Relaxed structures: GaAl4N5

In GaAl4N5, a fraction x of the Ga atoms was replaced by Sc. Every composition used one cell of 20 atoms with 2 of these sites, and the atoms and the lattice relaxed.

GaAl4N5 (Imm2), relaxed in HSE06 (VASP):
{"group": "Imm2", "cell": {"a": 3.105, "b": 15.525, "c": 4.388}, "sites": [["Al", "4d", 0, 0.2008, 0.9998], ["Al", "4d", 0, 0.3987, 0.0001], ["Ga", "2a", 0, 0, 0], ["N", "2b", 0, 0.5, 0.7642], ["N", "4d", 0, 0.1029, 0.7451], ["N", "4d", 0, 0.2999, 0.7478]]}

GaAl4N5 (started in Imm2), relaxed in BEEF-vdW (VASP):
{"group": "Cm", "cell": {"a": 5.43, "b": 15.685, "c": 3.136, "beta": 125.28}, "sites": [["Al", "4b", 0.0001, 0.2991, 0.9999], ["Al", "4b", 0.4999, 0.3985, 0.9999], ["Ga", "2a", 0.0001, 0.5, 0.0005], ["N", "2a", 0.2333, 0, 0.2335], ["N", "4b", 0.2524, 0.2001, 0.2522], ["N", "4b", 0.256, 0.3965, 0.2559]]}

ScGaAl8N10 (Cm), relaxed in PBEsol (VASP) (doubtful: it relaxed to a cell whose proportions differ from the given one's by over 8%):
{"group": "Cm", "cell": {"a": 5.426, "b": 15.749, "c": 5.425, "beta": 109.63}, "sites": [["Al", "4b", 0.0001, 0.2005, 0.5001], ["Al", "4b", 0.0005, 0.3966, 0.5007], ["Al", "4b", 0.0014, 0.2966, 0.9986], ["Al", "4b", 0.4992, 0.3974, 0.9994], ["Ga", "2a", 0.4984, 0.5, 0.5014], ["N", "2a", 0.1032, 0, 0.8819], ["N", "2a", 0.1174, 0.5, 0.3967], ["N", "4b", 0.1259, 0.2987, 0.3719], ["N", "4b", 0.1263, 0.1026, 0.3734], ["N", "4b", 0.1292, 0.199, 0.8735], ["N", "4b", 0.1313, 0.3905, 0.8691], ["Sc", "2a", 0.003, 0.5, 0.9963]]}

ScGaAl8N10 (Cm), relaxed in r2SCAN (VASP):
{"group": "Cm", "cell": {"a": 5.42, "b": 15.738, "c": 5.418, "beta": 109.63}, "sites": [["Al", "4b", 0.0009, 0.1029, 0.0006], ["Al", "4b", 0.4984, 0.2036, 0.0017], ["Al", "4b", 0.4993, 0.1036, 0.4991], ["Al", "4b", 0.4998, 0.2994, 0.5], ["Ga", "2a", 0.0016, 0, 0.4982], ["N", "2a", 0.3835, 0, 0.6015], ["N", "2a", 0.3987, 0.5, 0.1169], ["N", "4b", 0.3681, 0.1102, 0.1315], ["N", "4b", 0.3706, 0.301, 0.1267], ["N", "4b", 0.3734, 0.3969, 0.6269], ["N", "4b", 0.374, 0.2013, 0.6284], ["Sc", "2a", 0.497, 0, 0.0038]]}

ScGaAl8N10 (Cm), relaxed in BEEF-vdW (VASP):
{"group": "Cm", "cell": {"a": 5.467, "b": 15.866, "c": 5.466, "beta": 109.65}, "sites": [["Al", "4b", 0.001, 0.1029, 0.0007], ["Al", "4b", 0.4985, 0.2034, 0.0017], ["Al", "4b", 0.4993, 0.1036, 0.4989], ["Al", "4b", 0.4997, 0.2992, 0.5001], ["Ga", "2a", 0.0014, 0, 0.4982], ["N", "2a", 0.3845, 0, 0.6027], ["N", "2a", 0.3973, 0.5, 0.1158], ["N", "4b", 0.3686, 0.1097, 0.1311], ["N", "4b", 0.3708, 0.3009, 0.1268], ["N", "4b", 0.373, 0.3965, 0.6273], ["N", "4b", 0.3738, 0.2012, 0.6284], ["Sc", "2a", 0.4973, 0, 0.0032]]}

ScAl4N5 (Imm2), relaxed in HSE06 (VASP):
{"group": "Imm2", "cell": {"a": 3.15, "b": 15.938, "c": 4.434}, "sites": [["Al", "4d", 0, 0.2032, 0.996], ["Al", "4d", 0, 0.3948, 0.001], ["N", "2b", 0, 0.5, 0.7951], ["N", "4d", 0, 0.1095, 0.7392], ["N", "4d", 0, 0.2998, 0.7414], ["Sc", "2a", 0, 0, 0.9992]]}

ScAl4N5 (Imm2), relaxed in BEEF-vdW (VASP):
{"group": "Imm2", "cell": {"a": 3.175, "b": 16.064, "c": 4.476}, "sites": [["Al", "4d", 0, 0.2031, 0.9961], ["Al", "4d", 0, 0.395, 0.0009], ["N", "2b", 0, 0.5, 0.794], ["N", "4d", 0, 0.1093, 0.7391], ["N", "4d", 0, 0.2999, 0.7417], ["Sc", "2a", 0, 0, 0.999]]}
